Tetragonal In4AlP2As3 from first principles

The starting structure is that of InAs (F-43m), with 2/5 of the As replaced by P and 1/5 of the In replaced by Al in one ordered arrangement.

PBEsol: plane-wave DFT, gave the structure
PBEsol0: hybrid DFT, at the PBEsol geometry
PET-MAD-S 1.6: machine-learned potential, relaxed for itself

Computing times, on virtual CPUs of a shared Intel Xeon (Granite Rapids) server
Method | k-points | One run
PBEsol | 6×6×6 | 2.2 min on 1 CPU
r2SCAN+D3(BJ) | 6×6×6 | 85 s on 1 CPU
PBEsol0 | 3×3×3 | 2.8 min on 2 CPUs
PET-MAD-S 1.6 | n/a | under 1 s on 1 CPU
One run is the wall time to compute the 10-atom cell from scratch, at fixed geometry with those k-points, plus any analysis of its bands, orbitals and charges, which differs between methods.

The formation energy's elemental references include orthorhombic P.

The crystal is tetragonal (I-4m2). Its primitive cell in fractional coordinates:
a, b, c = 4.186, 4.186, 15.071 Å; α, β, γ = 97.98°, 82.02°, 90°
Al 0.75 0.75 0.5
P 0.1022 0.8978 0.7956
P 0.8978 0.1022 0.2044
As 0.705 0.295 0.5901
As 0.5 0.5 0
As 0.295 0.705 0.4099
In 0.1516 0.3484 0.6968
In 0.5528 0.9472 0.8944
In 0.9472 0.5528 0.1056
In 0.3484 0.1516 0.3032

Al has 4 As at 2.48 Å; In has 2 As at 2.61 to 2.62 and 2 P at 2.55 Å.

Property | Method and value
Band gap (eV) | PBEsol gives 0.37, PBEsol0 gives 1.78
Formation energy (eV/atom) | PBEsol gives −0.240, PET-MAD-S 1.6 gives −0.418
Volume per atom (Å³) | PBEsol gives 25.90, PET-MAD-S 1.6 gives 26.16
Bulk modulus (GPa) | PBEsol gives 63, PET-MAD-S 1.6 gives 62
Harmonic-mean electron mass (m_e) | PBEsol gives 0.032
Harmonic-mean hole mass (m_e) | PBEsol gives 0.08

In PBEsol the gap is direct; the valence edge is mainly As p and P p; the conduction edge is mainly In s and As s.

At 0 K, PBEsol finds no imaginary vibration at the zone centre.